Relaxed structures from a DFT study of Cr on Si's site in SiC (F-43m)

They can include metastable forms and reference structures, such as a clean host or a free molecule. Learned potentials proposed many of the starting structures, and made any amorphous part.

A periodic cell (C36CrSi35, charge +2), relaxed in r2SCAN:
72
Lattice="0 -4.3567 8.7134 8.7134 0 4.3567 -4.3567 8.7134 0" pbc="T T T"
Cr 0.003 0.005 0.003
C 1.076 1.08 1.074
C -1.089 3.271 1.09
Si 2.196 -0.029 2.195
Si -0.031 2.193 2.197
Si -2.179 4.356 2.188
Si 0.002 6.525 2.176
C 1.089 -1.088 3.273
C -1.095 1.089 3.275
C 3.261 1.09 3.261
C 1.09 3.26 3.265
C -1.088 5.446 3.268
C 3.27 5.434 3.264
C 1.087 7.624 3.265
Si 2.164 6.516 4.322
Si 0.003 0.003 4.365
Si 4.349 -0.003 4.355
Si 2.176 2.176 4.359
Si 6.516 2.196 4.388
Si 4.357 4.347 4.361
Si -0.003 4.356 4.352
Si -2.168 6.538 4.359
C 3.268 -1.088 5.446
C 1.086 1.09 5.446
C 5.437 1.088 5.442
C -1.094 3.266 5.448
C 3.267 3.265 5.442
C -3.268 5.447 5.442
C 5.445 5.439 5.446
C 1.1 5.453 5.445
C 3.29 7.64 5.429
Si 0.031 -2.156 6.518
Si 4.362 -2.171 6.528
Si 2.183 0.01 6.529
Si 6.516 0.03 6.549
Si 0.003 2.181 6.536
Si 4.349 2.183 6.539
Si -2.162 4.388 6.52
Si 2.183 4.354 6.532
Si 4.389 6.518 6.554
C 1.088 -1.079 7.623
C 5.449 -1.092 7.622
C -1.095 1.096 7.624
C 3.268 1.088 7.625
C -3.284 3.283 7.646
C 1.091 3.271 7.621
C 5.444 3.267 7.624
C -1.081 5.449 7.624
C 3.266 5.452 7.619
Si 2.196 -2.158 8.682
Si 6.539 -2.177 8.715
Si 0 0.007 8.717
Si 4.351 0.001 8.71
Si -2.161 2.161 8.746
Si 2.174 2.175 8.704
Si 6.526 2.185 8.719
Si 0.01 4.355 8.711
Si 4.361 4.358 8.707
C 5.454 -3.265 9.808
C 3.269 -1.097 9.804
C 7.622 -1.09 9.809
C 1.091 1.088 9.801
C 5.446 1.093 9.814
C -1.083 3.268 9.802
C 3.268 3.269 9.795
Si 4.358 -2.183 10.893
Si 2.173 -0.008 10.885
Si 6.536 0.001 10.899
Si 4.324 2.161 10.874
Si 2.163 4.326 10.872
C 7.645 -3.283 11.998
C 5.451 -1.097 11.98

A periodic cell (C36CrSi35, atomic moments summing to 1.8 μB), relaxed in r2SCAN:
72
Lattice="0 -4.3567 8.7134 8.7134 0 4.3567 -4.3567 8.7134 0" pbc="T T T"
C 1.124 1.123 1.122
C -1.087 3.272 1.091
Si 2.189 -0.004 2.184
Si -0.002 2.187 2.184
Si -2.177 4.357 2.181
Si 2.18 4.354 2.178
Si 0.002 6.533 2.179
C 1.093 -1.088 3.27
C -1.09 1.095 3.267
C 3.275 1.091 3.273
C 1.091 3.275 3.274
C -1.09 5.447 3.269
C 3.265 5.441 3.27
C 1.087 7.622 3.268
Si 0.002 0.006 4.353
Si 4.36 0.001 4.36
Si 2.18 2.181 4.357
Si 6.531 2.188 4.364
Si -0.001 4.357 4.357
Si 4.354 4.359 4.36
Si -2.177 6.537 4.357
Si 2.172 6.53 4.352
C 3.269 -1.089 5.446
C 1.09 1.092 5.443
C 5.444 1.092 5.447
C -1.089 3.265 5.439
C 3.267 3.27 5.449
C -3.268 5.446 5.441
C 1.086 5.443 5.447
C 5.446 5.442 5.45
C 3.24 7.596 5.477
Si 0.007 -2.171 6.528
Si 4.359 -2.176 6.534
Si 2.18 0.003 6.533
Si 6.531 0.009 6.54
Si -0.001 2.178 6.533
Si 4.356 2.181 6.536
Si -2.177 4.362 6.529
Si 2.177 4.357 6.537
Si 4.365 6.53 6.544
C 1.094 -1.088 7.621
C 5.44 -1.091 7.626
C -1.085 1.082 7.623
C 3.268 1.09 7.622
C -3.24 3.235 7.596
C 1.086 3.265 7.623
C 5.446 3.268 7.626
C -1.087 5.445 7.618
C 3.267 5.44 7.63
Cr 0.003 -4.355 8.714
Si 2.186 -2.174 8.706
Si 6.534 -2.177 8.714
Si 0.005 -0.002 8.712
Si 4.357 0.001 8.712
Si -2.172 2.171 8.721
Si 2.177 2.175 8.711
Si 6.533 2.179 8.714
Si -0.003 4.356 8.71
Si 4.355 4.353 8.717
C 5.439 -3.269 9.797
C 3.273 -1.083 9.8
C 7.626 -1.082 9.794
C 1.091 1.086 9.803
C 5.446 1.086 9.8
C -1.086 3.263 9.803
C 3.265 3.261 9.801
Si 4.357 -2.176 10.89
Si 6.535 0 10.891
Si 4.348 2.168 10.887
Si 2.172 4.35 10.885
C 7.593 -3.236 11.949
C 5.44 -1.083 11.982

A periodic cell (C36CrSi35, charge -2, atomic moments summing to 2.7 μB), relaxed in r2SCAN:
72
Lattice="0 -4.3567 8.7134 8.7134 0 4.3567 -4.3567 8.7134 0" pbc="T T T"
C 1.176 1.17 1.139
C -1.091 3.274 1.09
Si 2.182 0.009 2.164
Si 0.016 2.184 2.164
Si -2.178 4.356 2.178
Si 0.001 6.537 2.181
C 1.095 -1.092 3.26
C -1.087 1.095 3.25
C 3.279 1.089 3.28
C 1.092 3.28 3.275
C -1.09 5.444 3.269
C 3.256 5.446 3.271
C 1.081 7.621 3.271
Si 0 0.005 4.338
Si 6.53 2.188 4.349
Si 4.364 0.003 4.364
Si -2.173 2.174 4.353
Si 2.181 2.184 4.354
Si -0.001 4.351 4.358
Si 4.35 4.372 4.358
Si -2.183 6.535 4.358
Si 2.171 6.533 4.369
C 3.269 -1.09 5.447
C 1.091 1.088 5.436
C -1.085 3.263 5.434
C 1.071 5.429 5.445
C 5.442 1.098 5.451
C 3.266 3.273 5.451
C -3.265 5.445 5.452
C 5.45 5.438 5.452
C 3.19 7.543 5.496
Si -0.009 -2.177 6.545
Si 2.177 0.002 6.533
Si 6.537 -0.01 6.518
Si -0.003 2.173 6.531
Si 4.357 2.183 6.538
Si 2.174 4.361 6.539
Si 0.003 6.531 6.536
Si 4.347 6.534 6.524
Si -2.184 4.343 6.551
C 1.101 -1.087 7.618
C 5.434 -1.088 7.629
C -1.07 1.067 7.625
C 3.265 1.093 7.625
C -3.188 3.182 7.577
C 1.086 3.261 7.625
C 5.446 3.267 7.63
C -1.086 5.445 7.62
C 3.271 5.432 7.642
Cr 0.007 -4.35 8.713
Si 2.183 -2.178 8.716
Si 6.533 -2.178 8.711
Si 0.01 -0.01 8.712
Si 4.362 0.005 8.712
Si -2.175 2.169 8.707
Si 2.179 2.179 8.721
Si -0.007 4.357 8.708
Si 4.357 4.352 8.731
C 5.433 -3.268 9.791
C 3.281 -1.07 9.8
C 7.627 -1.079 9.782
C 1.09 1.085 9.806
C 5.449 1.086 9.786
C -1.081 3.258 9.802
C 3.263 3.26 9.817
Si 4.356 -2.169 10.891
Si 2.185 0.001 10.893
Si 6.536 0.002 10.889
Si 4.369 2.171 10.905
Si 2.173 4.371 10.907
C 7.541 -3.182 11.93
C 5.428 -1.066 11.982

A periodic cell (C36CrSi35, charge -4), relaxed in r2SCAN:
72
Lattice="0 -4.3567 8.7134 8.7134 0 4.3567 -4.3567 8.7134 0" pbc="T T T"
C 1.12 1.126 1.117
C -1.097 3.261 1.089
Si 2.164 0.021 2.162
Si 0.017 2.16 2.156
Si -2.186 4.356 2.172
Si -0.008 6.531 2.176
C 1.094 -1.092 3.263
C -1.094 1.09 3.255
C 3.276 1.087 3.278
C 1.087 3.275 3.267
C -1.1 5.44 3.264
C 3.254 5.445 3.267
C 1.072 7.616 3.265
Si -0.007 0.003 4.338
Si 2.173 2.177 4.349
Si 6.54 2.169 4.344
Si 4.357 0.003 4.364
Si -0.007 4.35 4.35
Si 4.347 4.369 4.356
Si -2.19 6.53 4.355
Si 2.159 6.539 4.367
C 3.261 -1.097 5.444
C 1.083 1.083 5.435
C 5.441 1.089 5.446
C -1.093 3.259 5.425
C 3.261 3.27 5.444
C -3.279 5.442 5.445
C 1.065 5.423 5.441
C 5.439 5.446 5.449
C 3.205 7.576 5.485
Si -0.02 -2.182 6.546
Si 2.17 -0.002 6.529
Si 6.542 -0.011 6.517
Si -0.013 2.166 6.524
Si 4.35 2.174 6.527
Si -2.179 4.354 6.532
Si 2.164 4.353 6.531
Si -0.006 6.525 6.53
Si 4.339 6.548 6.537
C 1.094 -1.098 7.617
C 5.429 -1.093 7.618
C -1.081 1.061 7.621
C 3.258 1.088 7.617
C -3.187 3.201 7.565
C 1.073 3.255 7.618
C 5.438 3.263 7.624
C -1.097 5.442 7.614
C 3.258 5.423 7.626
Si 2.162 -2.197 8.727
Si 6.522 -2.184 8.703
Si 0.003 -0.016 8.712
Si 4.35 -0.004 8.706
Si -2.166 2.168 8.711
Si 2.167 2.172 8.713
Si 6.534 2.171 8.706
Si -0.019 4.358 8.703
Si 4.345 4.352 8.718
C 5.424 -3.275 9.78
C 3.272 -1.081 9.796
C 7.616 -1.088 9.776
C 1.081 1.081 9.801
C 5.441 1.076 9.784
C -1.091 3.259 9.803
C 3.252 3.258 9.804
Si 4.349 -2.182 10.883
Si 2.175 0 10.888
Si 6.529 -0.005 10.884
Si 4.348 2.163 10.879
Si 2.163 4.366 10.902
C 7.561 -3.223 11.94
C 5.431 -1.078 11.977
Cr 4.365 4.277 13.002

A periodic cell (C36CrSi35, charge -4, atomic moments summing to 2.9 μB), relaxed in r2SCAN:
72
Lattice="0 -4.3567 8.7134 8.7134 0 4.3567 -4.3567 8.7134 0" pbc="T T T"
C -1.088 3.269 1.093
C 1.185 1.17 1.178
Si 2.177 0.01 2.172
Si 0.017 2.169 2.167
Si -2.176 4.356 2.174
Si 2.185 4.359 2.184
Si 0 6.538 2.18
C 1.097 -1.092 3.272
C -1.085 1.096 3.266
C 3.287 1.087 3.285
C 1.093 3.284 3.277
C -1.089 5.444 3.267
C 3.259 5.451 3.268
C 1.082 7.62 3.268
Si 0.001 0.006 4.345
Si 2.184 2.185 4.35
Si 6.546 2.173 4.345
Si 4.37 0.002 4.366
Si -2.173 2.175 4.359
Si 0.001 4.355 4.357
Si 4.351 4.374 4.356
Si -2.182 6.534 4.358
Si 2.186 6.549 4.373
C 3.271 -1.093 5.447
C 1.096 1.089 5.439
C -1.079 3.268 5.43
C -3.267 5.443 5.44
C 1.074 5.435 5.443
C 5.446 1.093 5.453
C 3.266 3.274 5.451
C 5.447 5.443 5.453
C 3.182 7.543 5.532
Si -0.013 -2.19 6.543
Si 2.178 -0.003 6.535
Si 6.549 -0.007 6.526
Si -0.005 2.174 6.531
Si 4.36 2.181 6.534
Si -2.191 4.345 6.546
Si 2.174 4.363 6.538
Si 0.004 6.532 6.54
Si 4.343 6.546 6.529
C -3.181 3.182 7.54
C 1.099 -1.093 7.617
C 5.431 -1.084 7.633
C -1.073 1.069 7.626
C 3.266 1.091 7.621
C 1.084 3.261 7.622
C 5.448 3.266 7.628
C -1.09 5.444 7.616
C 3.269 5.43 7.64
Cr 0.005 -4.346 8.717
Si 2.172 -2.192 8.724
Si 6.53 -2.176 8.713
Si 0.008 -0.011 8.71
Si 4.358 0.002 8.715
Si -2.187 2.185 8.7
Si 2.177 2.177 8.713
Si -0.015 4.358 8.705
Si 4.353 4.351 8.724
C 5.425 -3.271 9.786
C 3.276 -1.071 9.801
C 7.627 -1.077 9.784
C 1.09 1.083 9.804
C 5.442 1.082 9.787
C -1.083 3.259 9.803
C 3.259 3.258 9.802
Si 4.355 -2.17 10.892
Si 6.534 0.003 10.889
Si 4.368 2.187 10.902
Si 2.18 4.37 10.901
C 7.531 -3.186 11.894
C 5.433 -1.068 11.984

A periodic cell (C36CrSi35, charge -3, atomic moments summing to 3.1 μB), relaxed in r2SCAN:
72
Lattice="0 -4.3567 8.7134 8.7134 0 4.3567 -4.3567 8.7134 0" pbc="T T T"
Cr 0.003 0.008 0.003
C -1.087 3.271 1.092
C 1.178 1.172 1.179
Si 2.174 0.012 2.172
Si 0.015 2.171 2.169
Si -2.175 4.356 2.173
Si 2.184 4.359 2.184
Si 0 6.538 2.179
C 1.097 -1.092 3.273
C -1.086 1.097 3.267
C 3.287 1.087 3.285
C 1.092 3.284 3.279
C -1.088 5.444 3.267
C 3.26 5.449 3.268
C 1.086 7.62 3.268
Si 0.001 0.006 4.343
Si 6.548 2.174 4.345
Si 4.372 0.001 4.365
Si -2.174 2.175 4.359
Si 2.184 2.185 4.351
Si 0.002 4.355 4.359
Si 4.352 4.372 4.357
Si -2.181 6.534 4.358
Si 2.189 6.547 4.375
C 3.272 -1.092 5.447
C 1.096 1.089 5.439
C -1.08 3.269 5.43
C -3.265 5.444 5.439
C 1.074 5.436 5.444
C 5.448 1.093 5.453
C 3.267 3.274 5.452
C 5.448 5.442 5.453
C 3.189 7.542 5.535
Si -0.012 -2.187 6.538
Si 4.361 -2.181 6.541
Si 2.179 -0.002 6.535
Si 6.55 -0.008 6.527
Si -0.005 2.175 6.529
Si 4.361 2.181 6.534
Si -2.192 4.343 6.544
Si 2.174 4.363 6.539
Si 4.345 6.543 6.532
C -3.187 3.181 7.539
C 1.099 -1.091 7.616
C 5.43 -1.084 7.632
C -1.074 1.07 7.624
C 3.265 1.092 7.622
C 1.082 3.262 7.623
C 5.448 3.266 7.627
C -1.093 5.445 7.617
C 3.27 5.428 7.642
Si 2.169 -2.19 8.725
Si 6.531 -2.177 8.712
Si 0.007 -0.011 8.71
Si 4.357 0 8.716
Si -2.189 2.184 8.7
Si 2.177 2.179 8.715
Si 4.355 4.349 8.725
Si -0.016 4.358 8.707
C 5.425 -3.271 9.788
C 3.274 -1.072 9.801
C 7.627 -1.075 9.781
C 1.09 1.084 9.803
C 5.442 1.08 9.786
C -1.086 3.26 9.803
C 3.261 3.258 9.803
Si 4.355 -2.17 10.892
Si 6.534 0.001 10.887
Si 4.368 2.183 10.9
Si 2.182 4.37 10.899
C 7.538 -3.183 11.891
C 5.432 -1.07 11.985

A periodic cell (C36CrSi35, charge -1, atomic moments summing to 2.3 μB), relaxed in r2SCAN:
72
Lattice="0 -4.3567 8.7134 8.7134 0 4.3567 -4.3567 8.7134 0" pbc="T T T"
Cr -4.352 8.711 0.001
C 1.17 1.132 1.129
C -1.092 3.263 1.09
Si 2.197 0.004 2.176
Si 0.01 2.171 2.17
Si -2.18 4.355 2.177
Si 0.001 6.53 2.178
C 1.096 -1.09 3.262
C -1.09 1.092 3.262
C 3.281 1.091 3.281
C 1.091 3.273 3.266
C -1.092 5.443 3.266
C 3.257 5.455 3.271
C 1.076 7.619 3.267
Si 0.001 0.003 4.346
Si 0.003 4.353 4.35
Si 4.362 0.004 4.365
Si -2.174 2.179 4.356
Si 2.183 2.184 4.354
Si 6.522 2.178 4.356
Si 4.352 4.375 4.358
Si -2.18 6.533 4.357
Si 2.163 6.54 4.365
C 3.269 -1.092 5.445
C 1.094 1.087 5.438
C -1.078 3.265 5.429
C 3.264 3.277 5.448
C -3.263 5.442 5.446
C 1.078 5.435 5.445
C 5.434 1.098 5.455
C 5.449 5.451 5.451
C 3.19 7.587 5.493
Si -0.005 -2.187 6.538
Si 4.364 -2.175 6.538
Si 2.18 -0.001 6.533
Si 6.524 0.005 6.534
Si 0 2.173 6.529
Si 4.351 2.186 6.538
Si -2.166 4.352 6.535
Si 2.173 4.361 6.538
Si 4.348 6.54 6.536
C 1.099 -1.1 7.619
C 5.434 -1.082 7.637
C -1.072 1.07 7.623
C 3.263 1.092 7.624
C -3.188 3.222 7.579
C 1.086 3.261 7.622
C 5.443 3.269 7.63
C -1.078 5.445 7.614
C 3.264 5.439 7.636
Si 2.196 -2.185 8.713
Si 6.529 -2.174 8.715
Si 0.008 -0.017 8.711
Si 4.356 0.008 8.718
Si -2.163 2.173 8.707
Si 2.176 2.176 8.717
Si -0.003 4.356 8.707
Si 4.352 4.355 8.725
C 5.433 -3.267 9.791
C 3.276 -1.074 9.802
C 7.629 -1.082 9.794
C 1.088 1.082 9.801
C 5.449 1.091 9.798
C -1.079 3.259 9.802
C 3.26 3.263 9.811
Si 4.358 -2.171 10.893
Si 2.183 0.003 10.892
Si 6.536 0.001 10.891
Si 4.363 2.18 10.898
Si 2.162 4.361 10.896
C 7.55 -3.227 11.942
C 5.435 -1.068 11.986

A periodic cell (C36CrSi35, charge +1, atomic moments summing to 1 μB), relaxed in r2SCAN:
72
Lattice="0 -4.3567 8.7134 8.7134 0 4.3567 -4.3567 8.7134 0" pbc="T T T"
C 1.109 1.081 1.099
C -1.088 3.27 1.09
Si 2.195 -0.021 2.195
Si -0.017 2.185 2.186
Si -2.179 4.356 2.186
Si 0.003 6.525 2.178
C 1.089 -1.092 3.273
C -1.092 1.093 3.274
C 3.271 1.087 3.27
C 1.091 3.263 3.264
C -1.089 5.444 3.268
C 3.27 5.438 3.265
C 1.087 7.619 3.266
Si 2.174 6.523 4.335
Si 0.001 0.002 4.361
Si 4.358 -0.002 4.359
Si -2.181 2.185 4.362
Si 2.179 2.177 4.358
Si 6.527 2.189 4.376
Si 0.001 4.356 4.351
Si 4.357 4.353 4.359
Si -2.173 6.536 4.359
C 3.269 -1.089 5.446
C 1.088 1.09 5.445
C 5.44 1.092 5.446
C -1.088 3.27 5.442
C 3.267 3.268 5.444
C -3.27 5.449 5.442
C 5.446 5.44 5.448
C 1.096 5.452 5.444
C 3.257 7.636 5.455
Si 0.017 -2.167 6.529
Si 4.361 -2.171 6.532
Si 2.181 0.007 6.531
Si 6.521 0.023 6.549
Si 0.001 2.182 6.533
Si 4.351 2.183 6.537
Si -2.166 4.38 6.52
Si 2.179 4.357 6.533
Si 4.376 6.527 6.543
C 1.089 -1.083 7.622
C 5.442 -1.087 7.628
C -1.091 1.092 7.624
C 3.268 1.089 7.623
C -3.251 3.278 7.62
C 1.089 3.269 7.621
C 5.444 3.267 7.626
C 3.266 5.45 7.621
C -1.084 5.451 7.621
Cr 0.002 -4.353 8.714
Si 2.187 -2.166 8.693
Si 6.533 -2.178 8.714
Si 0.001 0.003 8.716
Si 4.351 0.002 8.713
Si -2.17 2.167 8.734
Si 2.176 2.175 8.707
Si 0.001 4.355 8.709
Si 4.359 4.358 8.711
C 5.443 -3.27 9.8
C 3.27 -1.093 9.803
C 7.621 -1.09 9.806
C 1.092 1.086 9.801
C 5.446 1.095 9.811
C -1.084 3.262 9.803
C 3.267 3.264 9.796
Si 4.358 -2.182 10.892
Si 2.178 -0.006 10.887
Si 6.535 0.002 10.896
Si 4.337 2.171 10.885
Si 2.165 4.335 10.875
C 7.608 -3.277 11.971
C 5.447 -1.092 11.981

A periodic cell (C72CrSi71, charge +2), relaxed in r2SCAN:
144
Lattice="-8.7134 -6.535 6.535 -8.7134 -6.535 -6.535 8.7134 -6.535 6.535" pbc="T T T"
Si -6.514 -6.566 -4.337
C -7.623 -7.624 -3.263
C -5.451 -5.446 -3.272
Si -10.889 -8.711 -2.176
Si -6.529 -8.72 -2.17
Si -8.714 -6.535 -2.168
Si -4.354 -6.54 -2.177
C -11.979 -9.801 -1.091
C -7.624 -9.802 -1.089
C -3.262 -9.807 -1.089
C -9.803 -7.624 -1.09
C -5.444 -7.625 -1.09
C -3.27 -5.445 -1.09
Si -10.89 -10.892 -0.001
Si -6.537 -10.892 0.001
Si -2.199 -10.872 0.032
Si -8.713 -8.715 0
Si -4.36 -8.712 0.006
Si 0 -8.703 0.001
Si -6.535 -6.535 0
Si -2.179 -6.535 0
Si -4.36 -4.358 -0.006
Si 0 -4.368 0
Si -2.198 -2.199 -0.033
Cr 0.001 0 0
C -11.981 -11.981 1.089
C -7.623 -11.98 1.09
C -3.274 -11.981 1.089
C 1.076 -11.995 1.074
C -9.802 -9.803 1.09
C -5.448 -9.801 1.091
C -1.09 -9.799 1.09
C -7.624 -7.624 1.09
C -3.27 -7.625 1.09
C 1.089 -7.624 1.089
C -5.444 -5.445 1.09
C -1.09 -5.446 1.089
C -3.262 -3.262 1.089
C 1.089 -3.272 1.09
C -1.074 -1.073 1.074
Si -10.889 -13.072 2.178
Si -6.537 -13.069 2.178
Si -2.2 -13.039 2.197
Si -13.069 -10.895 2.175
Si -8.717 -10.896 2.175
Si -4.367 -10.885 2.185
Si -0.033 -10.872 2.2
Si -10.898 -8.721 2.17
Si -6.538 -8.712 2.177
Si -2.185 -8.705 2.185
Si 2.175 -8.712 2.177
Si -8.713 -6.535 2.168
Si -4.354 -6.53 2.177
Si 0 -6.535 2.18
Si -2.176 -4.358 2.177
Si 2.184 -4.365 2.186
Si 0.032 -2.199 2.2
C -11.979 -14.161 3.269
C -7.624 -14.16 3.267
C -3.262 -14.159 3.262
C -9.802 -11.981 3.268
C -5.448 -11.98 3.269
C -1.092 -11.981 3.272
C -11.984 -9.804 3.266
C -7.624 -9.798 3.273
C -3.271 -9.801 3.269
C 1.089 -9.808 3.262
C -9.803 -7.624 3.263
C -5.452 -7.624 3.272
C -1.09 -7.625 3.268
C 3.265 -7.626 3.267
C -3.266 -5.444 3.266
C 1.089 -5.445 3.268
C -1.09 -3.262 3.262
C 3.27 -3.269 3.27
Si -6.528 -15.239 4.349
Si -10.898 -10.901 4.349
Si -8.746 -8.734 4.336
Si -6.515 -6.504 4.337
Si -4.346 -4.35 4.35
Si -10.889 -15.247 4.359
Si -8.713 -13.071 4.356
Si -4.359 -13.065 4.358
Si -6.538 -10.894 4.359
Si -2.186 -10.884 4.366
Si 2.175 -10.893 4.359
Si -4.357 -8.711 4.359
Si -0.005 -8.71 4.36
Si 4.347 -8.72 4.35
Si -2.177 -6.534 4.357
Si 2.175 -6.536 4.357
Si 0.004 -4.36 4.361
Si 4.356 -4.359 4.36
C -7.624 -16.332 5.445
C -9.803 -14.16 5.447
C -5.443 -14.16 5.445
C -7.623 -11.982 5.447
C -3.27 -11.981 5.445
C 1.089 -11.981 5.445
C -9.803 -9.809 5.445
C -5.451 -9.798 5.446
C -1.09 -9.803 5.445
C 3.266 -9.803 5.444
C -3.268 -7.625 5.446
C 1.09 -7.625 5.445
C 5.442 -7.625 5.445
C -5.441 -5.445 5.445
C -1.091 -5.445 5.445
C 3.267 -5.446 5.446
C -7.639 -7.609 5.462
Si -6.515 -17.406 6.502
Si -4.353 -15.247 6.529
Si -6.534 -13.071 6.535
Si -2.179 -13.07 6.535
Si -4.355 -10.894 6.541
Si -0.001 -10.891 6.535
Si -2.177 -8.714 6.536
Si 2.175 -8.713 6.534
Si -4.346 -6.535 6.535
Si 0 -6.535 6.535
Si 4.345 -6.536 6.534
Si -6.515 -8.734 6.567
C -5.451 -16.342 7.624
C -3.269 -14.16 7.626
C -5.444 -11.98 7.626
C -1.09 -11.981 7.625
C -3.267 -9.804 7.626
C 1.089 -9.803 7.625
C -5.441 -7.625 7.624
C -1.091 -7.626 7.625
C 3.267 -7.625 7.624
Si -4.36 -13.076 8.712
Si -2.176 -10.894 8.711
Si 2.184 -10.885 8.705
Si -4.347 -8.72 8.72
Si 0.004 -8.71 8.71
Si 4.356 -8.71 8.71
C -3.263 -11.982 9.807
C 1.089 -11.981 9.799
C -1.09 -9.808 9.807
C 3.271 -9.801 9.8
Si -2.199 -13.101 10.871
Si 0.032 -10.87 10.871
C -1.074 -11.997 11.996

A periodic cell (C72CrSi71, atomic moments summing to 1.8 μB), relaxed in r2SCAN:
144
Lattice="-8.7134 -6.535 6.535 -8.7134 -6.535 -6.535 8.7134 -6.535 6.535" pbc="T T T"
Si -6.531 -6.54 -4.347
C -7.624 -7.632 -3.265
C -5.44 -5.449 -3.261
Si -10.89 -8.715 -2.179
Si -6.533 -8.717 -2.174
Si -8.712 -6.538 -2.179
Si -4.354 -6.538 -2.174
C -14.155 -11.975 -1.087
C -11.98 -9.801 -1.089
C -7.623 -9.807 -1.087
C -3.275 -9.795 -1.088
C -9.801 -7.627 -1.089
C -5.448 -7.623 -1.088
C -3.265 -5.448 -1.089
Si -10.892 -10.893 -0.001
Si -6.533 -10.894 0.001
Si -2.188 -10.887 0.004
Si -8.712 -8.716 0
Si -4.36 -8.709 0.003
Si -0.003 -8.714 0.002
Si -6.538 -6.535 0
Si -2.175 -6.534 0
Si -4.36 -4.362 -0.005
Si -2.186 -2.188 -0.008
Cr 0 -0.003 -0.001
C -14.156 -14.16 1.093
C -11.982 -11.98 1.09
C -7.623 -11.984 1.087
C -3.272 -11.981 1.093
C 1.124 -11.945 1.124
C -9.803 -9.805 1.087
C -5.446 -9.802 1.09
C -1.094 -9.802 1.092
C -7.625 -7.625 1.09
C -3.264 -7.623 1.087
C 1.087 -7.625 1.09
C -5.447 -5.447 1.087
C -1.086 -5.445 1.088
C -3.275 -3.276 1.087
C 1.094 -3.271 1.089
C -1.127 -1.127 1.123
Si -10.893 -13.072 2.177
Si -6.533 -13.07 2.177
Si -2.187 -13.068 2.186
Si -13.072 -10.892 2.18
Si -8.713 -10.897 2.173
Si -4.36 -10.891 2.18
Si -0.006 -10.887 2.187
Si -10.89 -8.713 2.176
Si -6.534 -8.713 2.178
Si -2.179 -8.71 2.18
Si 2.175 -8.714 2.179
Si -8.709 -6.532 2.179
Si -4.351 -6.531 2.173
Si -0.001 -6.535 2.18
Si -2.176 -4.357 2.176
Si 2.18 -4.361 2.179
Si 0.003 -2.189 2.182
C -5.446 -16.337 3.268
C -11.98 -14.16 3.269
C -7.623 -14.157 3.265
C -3.276 -14.16 3.276
C -9.803 -11.982 3.264
C -5.447 -11.981 3.27
C -1.092 -11.983 3.273
C -11.98 -9.802 3.265
C -7.625 -9.81 3.259
C -3.267 -9.804 3.268
C 1.085 -9.796 3.275
C -9.802 -7.623 3.263
C -5.435 -7.624 3.258
C -1.09 -7.623 3.27
C 3.267 -7.626 3.265
C -3.265 -5.444 3.266
C 1.091 -5.449 3.269
C -1.087 -3.276 3.275
C 3.268 -3.269 3.267
Si -8.714 -8.717 4.346
Si -6.521 -6.529 4.348
Si -10.891 -15.249 4.357
Si -6.535 -15.245 4.356
Si -8.714 -13.07 4.355
Si -4.361 -13.068 4.362
Si -10.892 -10.895 4.354
Si -6.536 -10.891 4.357
Si -2.179 -10.891 4.36
Si 2.176 -10.893 4.355
Si -4.355 -8.713 4.356
Si -0.002 -8.709 4.362
Si 4.353 -8.716 4.354
Si -2.179 -6.534 4.357
Si 2.18 -6.537 4.357
Si -4.353 -4.355 4.355
Si 0.002 -4.363 4.361
Si 4.358 -4.357 4.357
C -7.625 -16.333 5.445
C -9.801 -14.159 5.445
C -5.448 -14.158 5.448
C -7.626 -11.979 5.444
C -3.265 -11.984 5.448
C 1.087 -11.981 5.445
C -9.802 -9.804 5.438
C -5.436 -9.811 5.446
C -1.09 -9.801 5.448
C 3.266 -9.805 5.443
C -7.584 -7.657 5.409
C -3.268 -7.624 5.446
C 1.091 -7.623 5.448
C 5.443 -7.627 5.441
C -1.09 -5.449 5.448
C 3.27 -5.447 5.445
Si -6.529 -17.416 6.533
Si -4.353 -15.243 6.533
Si -6.539 -13.07 6.535
Si -2.173 -13.07 6.535
Si -8.714 -10.889 6.533
Si -4.352 -10.896 6.538
Si 0.001 -10.89 6.535
Si -6.524 -8.72 6.538
Si -2.179 -8.713 6.536
Si 2.181 -8.713 6.533
Si -4.356 -6.535 6.535
Si 0.001 -6.536 6.535
Si 4.359 -6.537 6.534
C -5.438 -16.328 7.625
C -3.264 -14.157 7.623
C -5.447 -11.983 7.622
C -1.086 -11.98 7.625
C -3.266 -9.804 7.626
C 1.091 -9.8 7.622
C -1.09 -7.622 7.622
C 3.269 -7.625 7.624
Si -4.36 -13.072 8.708
Si -2.176 -10.892 8.714
Si 2.181 -10.89 8.709
Si -4.354 -8.715 8.714
Si 0.002 -8.708 8.708
Si 4.357 -8.715 8.712
C -3.274 -11.982 9.794
C 1.095 -11.976 9.802
C -1.086 -9.794 9.795
Si -2.185 -13.073 10.884
Si 0.004 -10.884 10.884
C -1.124 -11.945 11.946
